Relaxed structures: CsGaSe2

In CsGaSe2, every Ga atom was replaced by Al, Sc or In. Each began in the structure of CsGaSe2, and the atoms and the lattice relaxed within its symmetry.

CsGaSe2 (C2/c), relaxed in PBEsol (VASP):
{"group": "C2/c", "cell": {"a": 7.637, "b": 12.366, "c": 6.158, "beta": 113.64}, "sites": [["Cs", "4e", 0, 0.3619, 0.25], ["Ga", "4e", 0, 0.0034, 0.75], ["Se", "8f", 0.1873, 0.1077, 0.0989]]}

CsGaSe2 (C2/c), relaxed in SOGGA (VASP):
{"group": "C2/c", "cell": {"a": 7.562, "b": 12.334, "c": 6.132, "beta": 113.7}, "sites": [["Cs", "4e", 0, 0.3626, 0.25], ["Ga", "4e", 0, 0.0032, 0.75], ["Se", "8f", 0.1881, 0.1084, 0.0988]]}

CsAlSe2 (C2/c), relaxed in SOGGA (VASP):
{"group": "C2/c", "cell": {"a": 7.621, "b": 12.453, "c": 6.003, "beta": 112.94}, "sites": [["Al", "4e", 0, 0.4974, 0.75], ["Cs", "4e", 0, 0.1403, 0.25], ["Se", "8f", 0.1881, 0.3939, 0.0977]]}

CsScSe2 (C2/c), relaxed in PBEsol (VASP):
{"group": "C2/c", "cell": {"a": 8.292, "b": 12.173, "c": 6.609, "beta": 116.1}, "sites": [["Cs", "4e", 0, 0.142, 0.25], ["Sc", "4e", 0, 0.4868, 0.75], ["Se", "8f", 0.1949, 0.3948, 0.1271]]}

CsScSe2 (C2/c), relaxed in SOGGA (VASP):
{"group": "C2/c", "cell": {"a": 8.166, "b": 12.18, "c": 6.583, "beta": 115.57}, "sites": [["Cs", "4e", 0, 0.1425, 0.25], ["Sc", "4e", 0, 0.487, 0.75], ["Se", "8f", 0.1968, 0.3945, 0.1248]]}

CsInSe2 (C2/c), relaxed in r2SCAN (VASP):
{"group": "C2/c", "cell": {"a": 8.294, "b": 12.43, "c": 6.663, "beta": 116.2}, "sites": [["Cs", "4e", 0, 0.3622, 0.25], ["In", "4e", 0, 0.0078, 0.75], ["Se", "8f", 0.1952, 0.1111, 0.1181]]}

CsInSe2 (C2/c), relaxed in PBEsol (VASP):
{"group": "C2/c", "cell": {"a": 8.247, "b": 12.028, "c": 6.628, "beta": 117.01}, "sites": [["Cs", "4e", 0, 0.135, 0.25], ["In", "4e", 0, 0.4923, 0.75], ["Se", "8f", 0.1979, 0.3849, 0.1223]]}

CsInSe2 (C2/c), relaxed in SOGGA (VASP):
{"group": "C2/c", "cell": {"a": 8.073, "b": 12.065, "c": 6.573, "beta": 116.09}, "sites": [["Cs", "4e", 0, 0.1352, 0.25], ["In", "4e", 0, 0.4927, 0.75], ["Se", "8f", 0.2, 0.3846, 0.1183]]}

CsAlSe2 (C2/c), held on the lattice of CsGaSe2, relaxed in r2SCAN (VASP):
{"group": "C2/c", "cell": {"a": 7.754, "b": 12.69, "c": 6.197, "beta": 113.46}, "sites": [["Al", "4e", 0, 0.4974, 0.75], ["Cs", "4e", 0, 0.1432, 0.25], ["Se", "8f", 0.1825, 0.398, 0.0954]]}

CsAlSe2 (C2/c), held on the lattice of CsGaSe2, relaxed in PBEsol (VASP):
{"group": "C2/c", "cell": {"a": 7.64, "b": 12.366, "c": 6.158, "beta": 113.65}, "sites": [["Al", "4e", 0, 0.497, 0.75], ["Cs", "4e", 0, 0.1409, 0.25], ["Se", "8f", 0.1869, 0.3944, 0.098]]}

CsAlSe2 (C2/c), held on the lattice of CsGaSe2, relaxed in SOGGA (VASP):
{"group": "C2/c", "cell": {"a": 7.565, "b": 12.33, "c": 6.131, "beta": 113.69}, "sites": [["Al", "4e", 0, 0.0028, 0.75], ["Cs", "4e", 0, 0.3596, 0.25], ["Se", "8f", 0.188, 0.1064, 0.098]]}
